Relaxed structures: SiO2

Hydrostatic pressure was applied to SiO2. The atoms and the lattice relaxed at each pressure.

SiO2 (C2221), relaxed in r2SCAN+D3(BJ) (our DFT code):
{"group": "C222_1", "cell": {"a": 4.85, "b": 8.774, "c": 8.096}, "sites": [["O", "4a", 0.2164, 0, 0.5], ["O", "4b", 0, 0.1511, 0.75], ["O", "8c", 0.1454, 0.216, 0.0553], ["Si", "8c", 0.1048, 0.1631, 0.563]]}

SiO2 (C2221), relaxed in r2SCAN-L (VASP):
{"group": "C222_1", "cell": {"a": 4.878, "b": 8.824, "c": 8.117}, "sites": [["O", "4a", 0.2096, 0, 0.5], ["O", "4b", 0, 0.1522, 0.75], ["O", "8c", 0.1451, 0.2182, 0.055], ["Si", "8c", 0.1031, 0.1633, 0.5629]]}

SiO2 (C2221), relaxed in LDA (SIESTA):
{"group": "C222_1", "cell": {"a": 4.585, "b": 8.687, "c": 7.815}, "sites": [["O", "4a", 0.2119, 0.5, 0], ["O", "4b", 0, 0.1377, 0.75], ["O", "8c", 0.107, 0.2095, 0.0731], ["Si", "8c", 0.1422, 0.16, 0.5637]]}

SiO2 (C2221), at 1.5 GPa, relaxed in HSE06 (our DFT code):
{"group": "C222_1", "cell": {"a": 4.865, "b": 8.769, "c": 8.113}, "sites": [["O", "4a", 0.2095, 0, 0.5], ["O", "4b", 0, 0.1518, 0.75], ["O", "8c", 0.15, 0.2164, 0.0534], ["Si", "8c", 0.1007, 0.1633, 0.5629]]}

SiO2 (C2221), at 1.5 GPa, relaxed in PBEsol (our DFT code):
{"group": "C222_1", "cell": {"a": 4.81, "b": 8.74, "c": 8.069}, "sites": [["O", "4a", 0.2333, 0, 0.5], ["O", "4b", 0, 0.1483, 0.75], ["O", "8c", 0.14, 0.2127, 0.0593], ["Si", "8c", 0.1113, 0.1626, 0.5631]]}

SiO2 (C2221), at 1.5 GPa, relaxed in r2SCAN (our DFT code):
{"group": "C222_1", "cell": {"a": 4.779, "b": 8.727, "c": 8.006}, "sites": [["O", "4a", 0.2367, 0, 0.5], ["O", "4b", 0, 0.1482, 0.75], ["O", "8c", 0.1341, 0.2139, 0.0604], ["Si", "8c", 0.1157, 0.1624, 0.5632]]}

SiO2 (C2221), at 1.5 GPa, relaxed in r2SCAN+D3(BJ) (our DFT code):
{"group": "C222_1", "cell": {"a": 4.715, "b": 8.679, "c": 7.933}, "sites": [["O", "4a", 0.2459, 0.5, 0], ["O", "4b", 0, 0.1453, 0.75], ["O", "8c", 0.1262, 0.2117, 0.0641], ["Si", "8c", 0.1242, 0.1618, 0.5635]]}

SiO2 (C2221), at 1.5 GPa, relaxed in r2SCAN-L (VASP):
{"group": "C222_1", "cell": {"a": 4.739, "b": 8.709, "c": 7.956}, "sites": [["O", "4a", 0.2493, 0, 0.5], ["O", "4b", 0, 0.1462, 0.75], ["O", "8c", 0.1277, 0.2125, 0.0637], ["Si", "8c", 0.1219, 0.162, 0.5634]]}

SiO2 (C2221), at 1.5 GPa, relaxed in LDA (SIESTA):
{"group": "C222_1", "cell": {"a": 4.473, "b": 8.588, "c": 7.726}, "sites": [["O", "4a", 0.1863, 0.5, 0], ["O", "4b", 0, 0.1321, 0.75], ["O", "8c", 0.0996, 0.2051, 0.077], ["Si", "8c", 0.1528, 0.1587, 0.5645]]}

SiO2 (C2221), at 3 GPa, relaxed in HSE06 (our DFT code):
{"group": "C222_1", "cell": {"a": 4.74, "b": 8.685, "c": 7.958}, "sites": [["O", "4a", 0.2449, 0, 0.5], ["O", "4b", 0, 0.1467, 0.75], ["O", "8c", 0.1313, 0.2126, 0.062], ["Si", "8c", 0.1192, 0.1621, 0.5633]]}

SiO2 (C2221), at 3 GPa, relaxed in PBEsol (our DFT code):
{"group": "C222_1", "cell": {"a": 4.683, "b": 8.654, "c": 7.917}, "sites": [["O", "4a", 0.2326, 0.5, 0], ["O", "4b", 0, 0.1428, 0.75], ["O", "8c", 0.1229, 0.209, 0.0672], ["Si", "8c", 0.1287, 0.1613, 0.5635]]}

SiO2 (C2221), at 3 GPa, relaxed in r2SCAN (our DFT code):
{"group": "C222_1", "cell": {"a": 4.667, "b": 8.643, "c": 7.881}, "sites": [["O", "4a", 0.2337, 0.5, 0], ["O", "4b", 0, 0.1432, 0.75], ["O", "8c", 0.121, 0.21, 0.0667], ["Si", "8c", 0.13, 0.1613, 0.5637]]}

SiO2 (C2221), at 3 GPa, relaxed in r2SCAN+D3(BJ) (our DFT code):
{"group": "C222_1", "cell": {"a": 4.613, "b": 8.6, "c": 7.826}, "sites": [["O", "4a", 0.2202, 0.5, 0], ["O", "4b", 0, 0.1407, 0.75], ["O", "8c", 0.1156, 0.2081, 0.0693], ["Si", "8c", 0.1362, 0.1607, 0.564]]}

SiO2 (C2221), at 3 GPa, relaxed in r2SCAN-L (VASP):
{"group": "C222_1", "cell": {"a": 4.633, "b": 8.621, "c": 7.846}, "sites": [["O", "4a", 0.2232, 0.5, 0], ["O", "4b", 0, 0.1413, 0.75], ["O", "8c", 0.1168, 0.2085, 0.0691], ["Si", "8c", 0.1347, 0.1609, 0.5639]]}

SiO2 (C2221), at 3 GPa, relaxed in LDA (SIESTA):
{"group": "C222_1", "cell": {"a": 4.391, "b": 8.512, "c": 7.663}, "sites": [["O", "4a", 0.1682, 0.5, 0], ["O", "4b", 0, 0.1278, 0.75], ["O", "8c", 0.0954, 0.2018, 0.0794], ["Si", "8c", 0.1598, 0.1577, 0.5652]]}

SiO2 (C2221), at 4.5 GPa, relaxed in HSE06 (our DFT code):
{"group": "C222_1", "cell": {"a": 4.643, "b": 8.611, "c": 7.85}, "sites": [["O", "4a", 0.2298, 0.5, 0], ["O", "4b", 0, 0.1423, 0.75], ["O", "8c", 0.1203, 0.2092, 0.0673], ["Si", "8c", 0.1314, 0.1611, 0.5637]]}

SiO2 (C2221), at 4.5 GPa, relaxed in PBEsol (our DFT code):
{"group": "C222_1", "cell": {"a": 4.584, "b": 8.578, "c": 7.816}, "sites": [["O", "4a", 0.2084, 0.5, 0], ["O", "4b", 0, 0.1382, 0.75], ["O", "8c", 0.113, 0.2057, 0.072], ["Si", "8c", 0.14, 0.1603, 0.564]]}

SiO2 (C2221), at 4.5 GPa, relaxed in r2SCAN (our DFT code):
{"group": "C222_1", "cell": {"a": 4.578, "b": 8.572, "c": 7.792}, "sites": [["O", "4a", 0.2119, 0.5, 0], ["O", "4b", 0, 0.1391, 0.75], ["O", "8c", 0.1125, 0.2069, 0.0709], ["Si", "8c", 0.14, 0.1603, 0.5642]]}

SiO2 (C2221), at 4.5 GPa, relaxed in r2SCAN+D3(BJ) (our DFT code):
{"group": "C222_1", "cell": {"a": 4.53, "b": 8.533, "c": 7.748}, "sites": [["O", "4a", 0.2006, 0.5, 0], ["O", "4b", 0, 0.1369, 0.75], ["O", "8c", 0.1086, 0.2052, 0.0729], ["Si", "8c", 0.145, 0.1598, 0.5644]]}

SiO2 (C2221), at 4.5 GPa, relaxed in r2SCAN-L (VASP):
{"group": "C222_1", "cell": {"a": 4.548, "b": 8.553, "c": 7.768}, "sites": [["O", "4a", 0.203, 0.5, 0], ["O", "4b", 0, 0.1373, 0.75], ["O", "8c", 0.1098, 0.2054, 0.0728], ["Si", "8c", 0.1435, 0.1599, 0.5644]]}

SiO2 (C2221), at 4.5 GPa, relaxed in LDA (SIESTA):
{"group": "C222_1", "cell": {"a": 4.324, "b": 8.456, "c": 7.613}, "sites": [["O", "4a", 0.1545, 0.5, 0], ["O", "4b", 0, 0.1246, 0.75], ["O", "8c", 0.0914, 0.1997, 0.0814], ["Si", "8c", 0.1656, 0.1569, 0.5657]]}
